Relaxed structures from a DFT study of Li on Ge's site in GeTe (R3m)

They can include metastable forms and reference structures, such as a clean host or a free molecule. Learned potentials proposed many of the starting structures, and made any amorphous part.

A periodic cell (Ge24LiTe25, charge -1), relaxed in r2SCAN+rVV10 with forces of up to 0.10 eV/Å left:
50
Lattice="0 0 -10.8076 10.4285 6.0209 -3.6025 0 -12.0418 -3.6025" pbc="T T T"
Ge 8.307 -4.856 -14.497
Ge 10.401 -1.235 -14.51
Te 4.178 -2.397 -12.966
Te 8.36 -2.413 -12.975
Te 6.265 1.209 -12.95
Te 0.035 -9.605 -12.926
Te 2.121 -6.007 -12.946
Te 6.264 -6.014 -12.949
Te 8.362 4.821 -12.92
Ge 4.167 -7.266 -10.873
Ge 8.337 -7.225 -10.885
Ge 6.258 -3.62 -10.856
Ge 10.411 -3.624 -10.882
Ge 8.336 -0.012 -10.87
Ge 6.287 3.623 -10.903
Ge 10.375 3.598 -10.893
Ge 2.08 -3.598 -10.829
Ge 4.152 -0.042 -10.822
Te 4.201 -4.823 -9.351
Te 8.363 -4.799 -9.377
Te 2.108 -8.421 -9.349
Te 0.027 -4.801 -9.339
Te 2.129 -1.199 -9.328
Te 6.292 -1.186 -9.34
Te 4.19 2.412 -9.343
Te 8.357 2.405 -9.342
Ge 2.066 -6.028 -7.264
Ge 4.134 -2.422 -7.314
Ge 2.088 1.202 -7.276
Ge 6.226 1.214 -7.266
Ge 10.423 1.212 -7.252
Ge 6.239 -6.059 -7.208
Li 10.422 -6.008 -7.234
Ge 8.356 -2.434 -7.223
Te 0.024 -7.229 -5.756
Te 2.096 -3.601 -5.773
Te 0.019 0.004 -5.769
Te 4.18 -7.227 -5.747
Te 6.29 -3.606 -5.732
Te 4.196 0.004 -5.747
Te 8.363 0.02 -5.747
Te 6.292 3.63 -5.741
Ge 4.154 -4.828 -3.671
Ge 2.063 -1.211 -3.681
Ge 6.237 -1.223 -3.661
Ge 4.127 2.378 -3.679
Ge 2.044 -8.435 -3.617
Ge 8.303 2.408 -3.607
Te 0.025 -2.401 -2.171
Te 2.072 1.19 -2.155

A periodic cell (Ge49LiTe50, charge -1), relaxed in r2SCAN+rVV10:
100
Lattice="10.4285 -6.0209 -7.205 0 12.0418 -7.205 10.4285 6.0209 7.205" pbc="T T T"
Ge 10.431 3.579 -10.851
Ge 8.336 7.128 -10.852
Ge 12.526 7.129 -10.854
Te 10.428 -1.153 -9.351
Te 8.336 2.471 -9.368
Te 12.515 2.47 -9.37
Te 6.243 6.066 -9.352
Te 10.427 6.07 -9.358
Te 14.609 6.067 -9.352
Te 4.161 9.691 -9.356
Te 8.337 9.669 -9.371
Te 12.517 9.668 -9.368
Te 16.689 9.69 -9.357
Ge 8.37 -2.439 -7.199
Ge 12.494 -2.442 -7.197
Ge 10.432 1.153 -7.228
Ge 8.35 4.764 -7.239
Ge 12.514 4.762 -7.24
Ge 2.107 8.42 -7.177
Ge 6.274 8.379 -7.224
Ge 10.432 8.382 -7.221
Ge 14.593 8.378 -7.22
Ge 18.759 8.421 -7.179
Ge 4.154 11.954 -7.182
Ge 8.352 11.979 -7.236
Ge 12.516 11.981 -7.237
Ge 16.707 11.957 -7.181
Te 10.425 -3.534 -5.758
Te 6.252 3.666 -5.754
Te 10.427 3.67 -5.756
Te 14.602 3.667 -5.752
Te 4.182 7.272 -5.752
Te 16.677 7.274 -5.752
Te 8.338 0.069 -5.748
Te 12.517 0.066 -5.747
Te 8.346 7.272 -5.746
Te 12.508 7.272 -5.745
Te 2.082 10.887 -5.738
Te 6.267 10.884 -5.741
Te 10.431 10.878 -5.749
Te 14.586 10.884 -5.741
Te 18.772 10.888 -5.735
Ge 10.433 -1.284 -3.657
Ge 4.143 9.609 -3.678
Ge 16.71 9.604 -3.674
Ge 6.263 -1.267 -3.617
Ge 14.602 -1.269 -3.618
Ge 4.176 2.349 -3.631
Ge 16.691 2.348 -3.626
Ge 8.339 2.356 -3.6
Ge 12.525 2.357 -3.6
Ge 2.084 5.97 -3.616
Ge 6.256 5.985 -3.595
Ge 10.431 5.978 -3.601
Ge 14.611 5.988 -3.595
Ge 18.781 5.972 -3.613
Ge 8.341 9.593 -3.597
Ge 12.527 9.596 -3.598
Ge 6.268 13.198 -3.619
Ge 10.434 13.21 -3.616
Ge 14.596 13.198 -3.619
Te 2.065 1.241 -2.152
Te 18.79 1.239 -2.15
Te 10.427 15.713 -2.173
Te 6.254 1.261 -2.135
Te 10.426 1.267 -2.142
Te 14.6 1.261 -2.137
Te 4.169 4.87 -2.145
Te 8.338 4.877 -2.135
Te 12.516 4.878 -2.138
Te 16.684 4.87 -2.146
Te 6.244 8.484 -2.134
Te 10.43 8.484 -2.128
Te 14.607 8.484 -2.132
Te 8.342 12.106 -2.139
Te 12.515 12.106 -2.139
Ge 10.433 3.546 -0.034
Ge 6.248 3.552 -0.025
Ge 14.618 3.551 -0.025
Ge 4.181 7.186 -0.029
Ge 8.342 7.177 -0.024
Ge 12.523 7.175 -0.02
Ge 16.682 7.186 -0.03
Ge 6.265 10.766 -0.024
Ge 10.434 10.791 -0.012
Ge 14.6 10.766 -0.025
Te 8.333 2.46 1.443
Te 12.522 2.459 1.444
Te 10.427 6.075 1.447
Te 4.166 2.466 1.463
Te 16.689 2.466 1.465
Te 6.252 6.082 1.456
Te 14.604 6.08 1.46
Te 8.351 9.685 1.466
Te 12.503 9.683 1.467
Te 10.426 13.307 1.47
Ge 8.352 4.766 3.565
Ge 12.511 4.769 3.564
Ge 10.433 8.35 3.568
Li 10.424 6.022 7.168

A periodic cell (Ge49LiTe50, charge -1), relaxed in r2SCAN+rVV10:
100
Lattice="10.4285 -6.0209 -7.205 0 12.0418 -7.205 10.4285 6.0209 7.205" pbc="T T T"
Ge 10.428 3.618 -10.844
Ge 8.355 7.216 -10.847
Ge 12.506 7.217 -10.848
Te 10.43 -1.212 -9.357
Te 8.348 2.413 -9.364
Te 12.512 2.415 -9.365
Te 6.263 6.021 -9.368
Te 10.431 6.022 -9.367
Te 14.598 6.02 -9.368
Te 4.172 9.638 -9.356
Te 8.348 9.628 -9.362
Te 12.511 9.629 -9.363
Te 16.687 9.638 -9.356
Ge 8.379 -2.4 -7.176
Ge 12.48 -2.398 -7.178
Ge 10.43 1.21 -7.216
Ge 8.341 4.82 -7.218
Ge 12.518 4.82 -7.219
Ge 6.259 8.424 -7.216
Ge 10.43 8.426 -7.224
Ge 14.599 8.426 -7.218
Ge 2.106 8.475 -7.176
Ge 18.751 8.477 -7.176
Ge 4.156 12.016 -7.178
Ge 16.703 12.016 -7.179
Te 8.342 0.013 -5.751
Te 12.52 0.014 -5.751
Te 6.259 3.615 -5.753
Te 10.43 3.614 -5.761
Te 14.6 3.615 -5.754
Te 8.345 7.222 -5.759
Te 12.516 7.22 -5.761
Te 6.27 10.828 -5.758
Te 10.43 10.832 -5.759
Te 14.592 10.829 -5.759
Te 10.431 -3.602 -5.739
Te 4.179 7.22 -5.747
Te 16.681 7.222 -5.747
Te 2.09 10.844 -5.747
Te 18.769 10.844 -5.748
Ge 10.429 -1.25 -3.679
Ge 4.142 9.653 -3.673
Ge 16.72 9.656 -3.674
Ge 6.262 -1.209 -3.613
Ge 14.597 -1.209 -3.613
Ge 4.162 2.407 -3.613
Ge 8.343 2.407 -3.6
Ge 12.514 2.406 -3.599
Ge 16.696 2.407 -3.613
Ge 2.081 6.023 -3.609
Ge 6.247 6.03 -3.603
Ge 10.429 6.029 -3.604
Ge 14.61 6.03 -3.603
Ge 18.778 6.024 -3.608
Ge 8.332 9.644 -3.6
Ge 12.526 9.644 -3.602
Ge 6.251 13.253 -3.614
Ge 10.428 13.258 -3.617
Ge 14.606 13.251 -3.613
Te 2.068 1.188 -2.152
Te 18.79 1.187 -2.153
Te 10.429 15.674 -2.155
Te 6.256 1.203 -2.147
Te 10.43 1.2 -2.144
Te 14.604 1.203 -2.146
Te 4.17 4.818 -2.143
Te 8.339 4.823 -2.14
Te 12.519 4.822 -2.14
Te 16.691 4.819 -2.142
Te 6.25 8.431 -2.144
Te 10.43 8.439 -2.144
Te 14.611 8.434 -2.147
Te 8.342 12.046 -2.145
Te 12.517 12.045 -2.146
Ge 8.354 0 -0.028
Ge 12.505 0.001 -0.028
Ge 6.249 3.605 -0.005
Ge 10.429 3.591 -0.037
Ge 14.608 3.605 -0.007
Ge 4.182 7.235 -0.014
Ge 8.337 7.236 -0.023
Ge 12.521 7.235 -0.024
Ge 16.678 7.234 -0.013
Ge 6.255 10.832 -0.018
Ge 14.603 10.832 -0.018
Ge 10.429 10.857 -0.003
Te 8.347 2.403 1.446
Te 12.512 2.404 1.446
Te 10.43 6.015 1.431
Te 14.599 6.02 1.449
Te 12.519 9.641 1.45
Te 4.163 2.405 1.46
Te 16.693 2.404 1.458
Te 6.261 6.019 1.451
Te 8.342 9.641 1.45
Te 10.429 13.26 1.457
Ge 8.349 4.82 3.572
Ge 12.508 4.82 3.572
Ge 10.428 8.415 3.57
Li 10.43 6.003 7.156

A periodic cell (Ge24LiTe25, charge -1), relaxed in HSE06:
50
Lattice="0 0 -10.8076 10.4285 6.0209 -3.6025 0 -12.0418 -3.6025" pbc="T T T"
Ge 8.314 -4.859 -14.502
Ge 10.4 -1.241 -14.508
Te 2.118 -6.003 -12.951
Te 6.269 -6.015 -12.962
Te 4.18 -2.393 -12.968
Te 8.357 -2.417 -12.983
Te 6.261 1.2 -12.952
Te 0.035 -9.602 -12.945
Te 8.352 4.817 -12.942
Ge 4.169 -7.261 -10.863
Ge 10.413 -3.628 -10.886
Ge 8.337 -0.013 -10.866
Ge 6.282 3.622 -10.901
Ge 10.378 3.606 -10.899
Ge 2.087 -3.596 -10.812
Ge 6.26 -3.629 -10.848
Ge 4.154 -0.041 -10.808
Te 2.109 -8.424 -9.359
Te 8.377 -4.81 -9.371
Te 8.359 2.409 -9.358
Te 0.025 -4.803 -9.344
Te 4.205 -4.82 -9.347
Te 2.134 -1.197 -9.344
Te 6.295 -1.193 -9.347
Te 4.186 2.412 -9.342
Ge 2.064 -6.026 -7.26
Ge 4.127 -2.419 -7.308
Ge 2.079 1.198 -7.278
Ge 6.229 1.215 -7.259
Ge 8.34 4.814 -7.283
Ge 6.241 -6.063 -7.193
Ge 8.363 -2.423 -7.207
Ge 10.419 1.213 -7.243
Te 0.021 -7.231 -5.763
Te 2.089 -3.601 -5.781
Te 0.013 0.002 -5.776
Te 4.192 0.009 -5.758
Te 4.174 -7.227 -5.748
Te 6.287 -3.603 -5.742
Te 8.361 0.022 -5.743
Te 6.292 3.63 -5.748
Ge 4.157 -4.821 -3.662
Ge 2.064 -1.213 -3.682
Ge 6.241 -1.225 -3.658
Ge 4.132 2.38 -3.667
Li 0.001 -12.031 -3.622
Ge 2.045 -8.432 -3.602
Ge 8.3 2.409 -3.592
Te 0.025 -2.386 -2.167
Te 2.062 1.185 -2.158

A periodic cell (Ge24LiTe25, net moment 1 μB), relaxed in HSE06:
50
Lattice="0 0 -10.8076 10.4285 6.0209 -3.6025 0 -12.0418 -3.6025" pbc="T T T"
Ge 8.316 -4.855 -14.494
Ge 10.392 -1.243 -14.504
Te 2.12 -5.998 -12.953
Te 6.273 -6.01 -12.952
Te 4.177 -2.388 -12.971
Te 8.352 -2.406 -12.981
Te 6.263 1.208 -12.951
Te 0.021 -9.583 -12.934
Te 8.345 4.813 -12.925
Ge 4.17 -7.271 -10.875
Ge 6.264 -3.633 -10.86
Ge 10.406 -3.635 -10.892
Ge 8.338 -0.016 -10.866
Ge 6.293 3.63 -10.894
Ge 10.383 3.604 -10.891
Ge 2.087 -3.612 -10.804
Ge 4.154 -0.051 -10.804
Te 2.117 -8.43 -9.375
Te 4.221 -4.828 -9.362
Te 8.377 -4.801 -9.38
Te 0.03 -4.796 -9.334
Te 2.143 -1.218 -9.331
Te 6.3 -1.192 -9.349
Te 4.187 2.414 -9.341
Te 8.364 2.411 -9.349
Ge 2.056 -6.041 -7.255
Ge 4.122 -2.426 -7.302
Ge 2.065 1.19 -7.284
Ge 6.221 1.221 -7.272
Ge 10.416 1.217 -7.257
Ge 8.343 4.815 -7.285
Ge 6.24 -6.06 -7.188
Ge 8.348 -2.415 -7.201
Te 0.023 -7.235 -5.766
Te 2.096 -3.611 -5.777
Te 0.019 0.006 -5.772
Te 4.19 0.021 -5.773
Te 8.363 0.041 -5.759
Te 6.298 3.634 -5.758
Te 4.181 -7.228 -5.746
Te 6.295 -3.603 -5.73
Ge 4.156 -4.818 -3.662
Ge 2.057 -1.216 -3.688
Ge 6.226 -1.225 -3.652
Ge 4.118 2.372 -3.662
Li 0.015 -12.03 -3.619
Ge 2.036 -8.426 -3.6
Ge 8.303 2.407 -3.587
Te 0.034 -2.39 -2.175
Te 2.056 1.182 -2.165

A periodic cell (Ge24LiTe25, charge -1), relaxed in DD-RSH-CAM:
50
Lattice="0 0 -10.8076 10.4285 6.0209 -3.6025 0 -12.0418 -3.6025" pbc="T T T"
Ge 8.311 -4.858 -14.512
Ge 10.399 -1.242 -14.525
Te 4.18 -2.393 -12.953
Te 8.358 -2.417 -12.967
Te 0.034 -9.614 -12.934
Te 2.12 -6.004 -12.937
Te 6.267 -6.016 -12.945
Te 6.261 1.201 -12.939
Te 8.364 4.824 -12.931
Ge 4.17 -7.262 -10.878
Ge 6.263 -3.629 -10.86
Ge 10.413 -3.629 -10.896
Ge 8.337 -0.012 -10.881
Ge 6.288 3.625 -10.917
Ge 10.378 3.603 -10.909
Ge 2.084 -3.596 -10.829
Ge 4.152 -0.041 -10.823
Te 8.377 -4.81 -9.355
Te 2.107 -8.422 -9.343
Te 0.025 -4.806 -9.332
Te 4.204 -4.822 -9.334
Te 2.123 -1.192 -9.334
Te 6.295 -1.192 -9.334
Te 4.188 2.413 -9.331
Te 8.357 2.408 -9.341
Ge 2.064 -6.026 -7.272
Ge 4.126 -2.419 -7.325
Ge 2.082 1.2 -7.289
Ge 6.228 1.216 -7.273
Ge 10.42 1.215 -7.256
Ge 8.341 4.814 -7.295
Ge 6.238 -6.061 -7.209
Ge 8.361 -2.425 -7.224
Te 2.09 -3.6 -5.765
Te 0.014 0.003 -5.762
Te 0.021 -7.231 -5.748
Te 4.175 -7.228 -5.735
Te 6.285 -3.602 -5.729
Te 4.192 0.006 -5.742
Te 8.36 0.023 -5.73
Te 6.293 3.63 -5.732
Ge 4.158 -4.822 -3.677
Ge 2.064 -1.212 -3.692
Ge 6.241 -1.225 -3.671
Ge 4.129 2.379 -3.684
Li 0.003 -12.03 -3.64
Ge 2.044 -8.434 -3.618
Ge 8.3 2.406 -3.608
Te 0.026 -2.387 -2.15
Te 2.061 1.185 -2.141

A periodic cell (Ge24LiTe25, net moment 1 μB), relaxed in DD-RSH-CAM:
50
Lattice="0 0 -10.8076 10.4285 6.0209 -3.6025 0 -12.0418 -3.6025" pbc="T T T"
Ge 8.313 -4.853 -14.505
Ge 10.392 -1.244 -14.52
Te 4.177 -2.387 -12.957
Te 8.354 -2.405 -12.966
Te 0.02 -9.595 -12.921
Te 2.121 -6 -12.939
Te 6.271 -6.011 -12.935
Te 6.263 1.208 -12.938
Te 8.356 4.819 -12.911
Ge 4.17 -7.272 -10.889
Ge 6.266 -3.633 -10.872
Ge 10.407 -3.636 -10.903
Ge 8.338 -0.016 -10.881
Ge 6.297 3.632 -10.91
Ge 10.384 3.601 -10.902
Ge 2.083 -3.613 -10.821
Ge 4.153 -0.05 -10.82
Te 2.115 -8.428 -9.358
Te 8.379 -4.801 -9.365
Te 0.03 -4.799 -9.321
Te 4.221 -4.828 -9.349
Te 2.132 -1.214 -9.319
Te 6.299 -1.19 -9.335
Te 4.187 2.414 -9.326
Te 8.362 2.41 -9.332
Ge 2.056 -6.04 -7.268
Ge 4.121 -2.425 -7.318
Ge 2.07 1.193 -7.294
Ge 6.22 1.221 -7.285
Ge 10.418 1.218 -7.269
Ge 8.342 4.814 -7.297
Ge 6.237 -6.058 -7.205
Ge 8.345 -2.417 -7.218
Te 0.024 -7.236 -5.752
Te 2.097 -3.61 -5.762
Te 0.021 0.007 -5.758
Te 4.191 0.018 -5.756
Te 4.181 -7.229 -5.733
Te 6.292 -3.602 -5.718
Te 8.363 0.041 -5.746
Te 6.299 3.634 -5.744
Ge 4.156 -4.818 -3.677
Ge 2.057 -1.216 -3.699
Ge 6.227 -1.225 -3.665
Ge 4.117 2.372 -3.68
Li 0.016 -12.029 -3.637
Ge 2.036 -8.428 -3.616
Ge 8.303 2.403 -3.604
Te 0.034 -2.389 -2.16
Te 2.056 1.182 -2.151
